Monoclinic HfPt2S2Se4 from first principles

The starting structure is that of PtSe2 (P-3m1), with 1/3 of the Pt replaced by Hf and 1/3 of the Se replaced by S in one ordered arrangement.

How was it computed?
r2SCAN+D3(BJ): meta-GGA DFT (our DFT code), gave the structure
HSE06+D3(BJ): hybrid DFT (our DFT code), relaxed for itself
rVV10: plane-wave DFT (our DFT code), relaxed for itself

Computing times, on virtual CPUs of a shared AMD EPYC server
Method | k-points | One run
r2SCAN+D3(BJ) (our DFT code) | 8×8×4 | 2.2 min on 1 CPU
rVV10 (our DFT code) | 8×8×4 | 92 s on 1 CPU
r2SCAN+SOC (our DFT code) | 8×8×4 | 79 s on 4 CPUs
SCAN+rVV10 (VASP) | 8×8×4 | not given
DD-PBE0 (our DFT code) | 5×5×2 | 61 s on 2 CPUs
HSE06+D3(BJ) (our DFT code) | 4×4×2 | 43 s on 2 CPUs
One run is the wall time to compute the 9-atom cell from scratch, at fixed geometry with those k-points, plus any analysis of its bands, orbitals and charges, which differs between methods. One run of DD-PBE0 (our DFT code) leaves out the run for its permittivity. Semilocal runs correct the energies, forces and stresses of HSE06+D3(BJ) (our DFT code) for a coarse k-mesh, and a single run's time leaves them out.

Spin-orbit coupling is left out of the properties listed below, though the crystal holds Pt. The formation energy's elemental references include the S8 molecule. HSE06+D3(BJ) (our DFT code): In tests on layered crystals, this functional made a layer's own lattice about 1% too small, and put the layers about 3% too close. The HSE06+D3(BJ) k-mesh is coarse, which can put its gap about 0.05 eV off.

Where are the atoms?
data_HfPt2S2Se4
_symmetry_space_group_name_H-M 'C2/m'
_symmetry_Int_Tables_number 12
_cell_length_a 13.573
_cell_length_b 3.678
_cell_length_c 8.209
_cell_angle_alpha 90
_cell_angle_beta 105.04
_cell_angle_gamma 90
loop_
_atom_site_label
_atom_site_fract_x
_atom_site_fract_y
_atom_site_fract_z
S1 0.5177 0 0.2952
Se1 0.1495 0 0.0226
Se2 0.2014 0 0.6353
Hf1 0 0 0.5
Pt1 0.3328 0 0.1746

What does the calculation predict?
Method | Band gap (eV) | Formation energy (eV/atom) | Volume per atom (Å³) | Bulk modulus (GPa)
r2SCAN+D3(BJ) | 0.85 | −0.856 | 21.99 | n/a
HSE06+D3(BJ) | 0.91 | −0.861 | 20.50 | 49
rVV10 | 0.48 | −0.726 | 22.68 | n/a

In r2SCAN+D3(BJ) the gap is indirect; the valence edge is mainly Se p and S p; the conduction edge is mainly Se p and Pt d. Local-orbital LDA in the program SIESTA disagrees on the band gap, giving 0.20 eV.

What is known of its stability?
At 0 K, r2SCAN+D3(BJ) finds it unstable, with imaginary vibration at the zone centre (down to 30i cm⁻¹).